Relaxed structures: WS3

Sheets with different numbers of (001) layers were taken from layered WS3, stacked as in the bulk. Each sheet stands free in vacuum, and its atoms and in-plane lattice relaxed.

A sheet of WS3 (P4/ncc), 1 layer, relaxed in PBE+D3(BJ) (GPAW):
8
Lattice="5.8047 0 0 0 5.8047 0 0 0 18.4653" pbc="T T F"
S 0 2.902 6.455
W 0 2.902 8.574
S 0.815 0.815 9.233
S 3.717 2.088 9.233
S 2.088 3.717 9.233
S 4.99 4.99 9.233
W 2.902 0 9.891
S 2.902 0 12.01

A sheet of WS3 (P4/ncc), 2 layers, relaxed in PBE+D3(BJ) (GPAW):
16
Lattice="5.8082 0 0 0 5.8082 0 0 0 24.1813" pbc="T T F"
S 0 2.904 6.529
W 0 2.904 8.647
S 0.816 0.806 9.274
S 3.711 2.089 9.274
S 2.098 3.72 9.274
S 4.993 5.002 9.274
W 2.904 0 9.928
S 2.904 0 12.049
S 0 2.904 12.133
W 0 2.904 14.253
S 5.002 0.816 14.907
S 2.089 2.098 14.907
S 3.72 3.711 14.907
S 0.806 4.993 14.907
W 2.904 0 15.534
S 2.904 0 17.652

A sheet of WS3 (P4/ncc), 3 layers, relaxed in PBE+D3(BJ) (GPAW):
24
Lattice="5.8102 0 0 0 5.8102 0 0 0 29.8974" pbc="T T F"
S 0 2.905 6.599
W 0 2.905 8.717
S 0.816 0.807 9.345
S 3.712 2.089 9.345
S 2.098 3.721 9.345
S 4.994 5.003 9.345
W 2.905 0 9.996
S 2.905 0 12.116
S 0 2.905 12.208
W 0 2.905 14.327
S 5.004 0.806 14.949
S 2.099 2.099 14.949
S 3.711 3.711 14.949
S 0.806 5.004 14.949
W 2.905 0 15.57
S 2.905 0 17.69
S 0 2.905 17.781
W 0 2.905 19.901
S 0.807 0.816 20.553
S 3.721 2.098 20.553
S 2.089 3.712 20.553
S 5.003 4.994 20.553
W 2.905 0 21.181
S 2.905 0 23.299
